Relaxed structures: La2PdZnO6

In La2PdZnO6, every La atom was replaced by Y or Pr. Each began in the structure of La2PdZnO6, and the atoms and the lattice relaxed within its symmetry.

La2PdZnO6 (R-3), relaxed in PBEsol (VASP):
{"group": "R-3", "cell": {"a": 5.661, "c": 13.153}, "sites": [["La", "6c", 0, 0, 0.2512], ["O", "18f", 0.0071, 0.4224, 0.2505], ["Pd", "3b", 0, 0, 0.5], ["Zn", "3a", 0, 0, 0]]}

La2PdZnO6 (R-3), relaxed in WC (Quantum ESPRESSO):
{"group": "R-3", "cell": {"a": 5.68, "c": 13.172}, "sites": [["La", "6c", 0, 0, 0.251], ["O", "18f", 0.0056, 0.4212, 0.2506], ["Pd", "3b", 0, 0, 0.5], ["Zn", "3a", 0, 0, 0]]}

La2PdZnO6 (R-3), relaxed in SCAN+rVV10 (VASP):
{"group": "R-3", "cell": {"a": 5.653, "c": 13.267}, "sites": [["La", "6c", 0, 0, 0.2506], ["O", "18f", 0.0062, 0.4241, 0.2501], ["Pd", "3b", 0, 0, 0.5], ["Zn", "3a", 0, 0, 0]]}

La2PdZnO6 (R-3), relaxed in ωB97X (VASP):
{"group": "R-3", "cell": {"a": 5.704, "c": 13.451}, "sites": [["La", "6c", 0, 0, 0.2508], ["O", "18f", 0.0116, 0.426, 0.2492], ["Pd", "3b", 0, 0, 0.5], ["Zn", "3a", 0, 0, 0]]}

Y2PdZnO6 (R-3), relaxed in WC (Quantum ESPRESSO):
{"group": "R-3", "cell": {"a": 5.576, "c": 12.985}, "sites": [["O", "18f", 0.0182, 0.4042, 0.2558], ["Pd", "3b", 0, 0, 0.5], ["Y", "6c", 0, 0, 0.2668], ["Zn", "3a", 0, 0, 0]]}

Y2PdZnO6 (R-3), relaxed in r2SCAN (VASP):
{"group": "R-3", "cell": {"a": 5.58, "c": 12.985}, "sites": [["O", "18f", 0.0166, 0.4046, 0.2545], ["Pd", "3b", 0, 0, 0.5], ["Y", "6c", 0, 0, 0.2641], ["Zn", "3a", 0, 0, 0]]}

Y2PdZnO6 (R-3), relaxed in SCAN+rVV10 (VASP):
{"group": "R-3", "cell": {"a": 5.566, "c": 12.808}, "sites": [["O", "18f", 0.014, 0.4038, 0.2534], ["Pd", "3b", 0, 0, 0.5], ["Y", "6c", 0, 0, 0.2601], ["Zn", "3a", 0, 0, 0]]}

Pr2PdZnO6 (R-3), spin-polarized, relaxed in r2SCAN (VASP):
{"group": "R-3", "cell": {"a": 5.641, "c": 13.153}, "sites": [["O", "18f", 0.0066, 0.4133, 0.2507], ["Pd", "3b", 0, 0, 0.5], ["Pr", "6c", 0, 0, 0.2516], ["Zn", "3a", 0, 0, 0]]}
